Relaxed structures: Ge3Si

Films of Ge3Si with (10-11) faces were cut to different thicknesses. Hydrogen caps every broken bond. Indices refer to the conventional cell of the ordered crystal (R-3m). On the cubic axes of the simpler crystal in which Si and Ge aren't told apart, (10-11) is of the type {533}. The in-plane lattice was held at the bulk's, and all atoms relaxed.

Ge3Si (R-3m), relaxed in PBEsol (Quantum ESPRESSO):
{"group": "R-3m", "cell": {"a": 3.965, "c": 38.817}, "sites": [["Ge", "6c", 0, 0, 0.0929], ["Ge", "6c", 0, 0, 0.156], ["Ge", "6c", 0, 0, 0.4046], ["Si", "6c", 0, 0, 0.3427]]}

The (10-11) surface of Ge3Si (R-3m), 3.4 Å film, hydrogen-capped, relaxed in PBEsol (Quantum ESPRESSO):
18
Lattice="3.9652 0 0 -1.9826 12.9894 0 0 0 18.799" pbc="T T F"
H 0 3.205 6.542
H 1.209 6.614 7.523
H 2.756 6.614 7.523
H 0 12.915 7.465
Ge 0 3.599 8.039
Ge 0 6.01 8.243
H 1.983 9.61 8.253
Si 1.983 0.284 8.927
Ge 1.983 2.661 9.057
Ge 1.983 10.025 9.742
Si 1.983 12.403 9.872
H 1.983 3.077 10.546
Ge 0 6.677 10.556
Ge 0 9.088 10.76
H 1.209 6.072 11.276
H 2.756 6.072 11.276
H 1.983 12.761 11.334
H 0 9.481 12.256

The (10-11) surface of Ge3Si (R-3m), 6.8 Å film, hydrogen-capped, relaxed in PBEsol (Quantum ESPRESSO):
26
Lattice="3.9652 0 0 -1.9826 12.9894 0 0 0 22.2197" pbc="T T F"
H 0 3.18 6.533
H 1.215 6.605 7.507
H 2.75 6.605 7.507
H 0 12.856 7.524
Ge 0 3.583 8.031
Ge 0 6.002 8.224
H 1.983 9.668 8.234
Si 1.983 0.273 8.977
Ge 1.983 2.663 9.091
Ge 1.983 10.034 9.742
Si 1.983 12.418 9.968
Ge 0 6.648 10.565
Ge 0 9.083 10.78
Ge 1.983 3.301 11.44
Ge 1.983 5.737 11.655
Si 1.983 12.955 12.252
Ge 0 2.35 12.478
Ge 0 9.721 13.129
Si 0 12.111 13.242
H 0 2.716 13.985
Ge 1.983 6.382 13.995
Ge 1.983 8.801 14.188
H -0.768 5.779 14.713
H 0.768 5.779 14.713
H 0 12.518 14.695
H 1.983 9.204 15.687

The (10-11) surface of Ge3Si (R-3m), 10.3 Å film, hydrogen-capped, relaxed in PBEsol (Quantum ESPRESSO):
34
Lattice="3.9652 0 0 -1.9826 12.9894 0 0 0 25.6404" pbc="T T F"
H 0 3.163 6.524
H 1.215 6.589 7.488
H 2.75 6.589 7.488
H 0 12.803 7.579
Ge 0 3.568 8.023
Ge 0 5.99 8.209
H 1.983 9.72 8.222
Si 1.983 0.261 9.02
Ge 1.983 2.65 9.084
Ge 1.983 10.044 9.741
Si 1.983 12.421 10.024
Ge 0 6.643 10.552
Ge 0 9.08 10.763
Ge 1.983 3.29 11.436
Ge 1.983 5.728 11.641
Si 1.983 12.957 12.314
Ge 0 2.366 12.521
Ge 0 9.716 13.12
Si 0 12.114 13.326
Ge 1.983 6.354 14
Ge 1.983 8.792 14.204
Ge 0 3.002 14.877
Ge 0 5.439 15.089
Si 0 12.65 15.617
Ge 1.983 2.038 15.9
Ge 1.983 9.432 16.556
Si 1.983 11.82 16.62
H 1.983 2.361 17.418
Ge 0 6.092 17.431
Ge 0 8.513 17.618
H 1.983 12.268 18.061
H 1.215 5.493 18.152
H 2.75 5.493 18.152
H 0 8.918 19.116
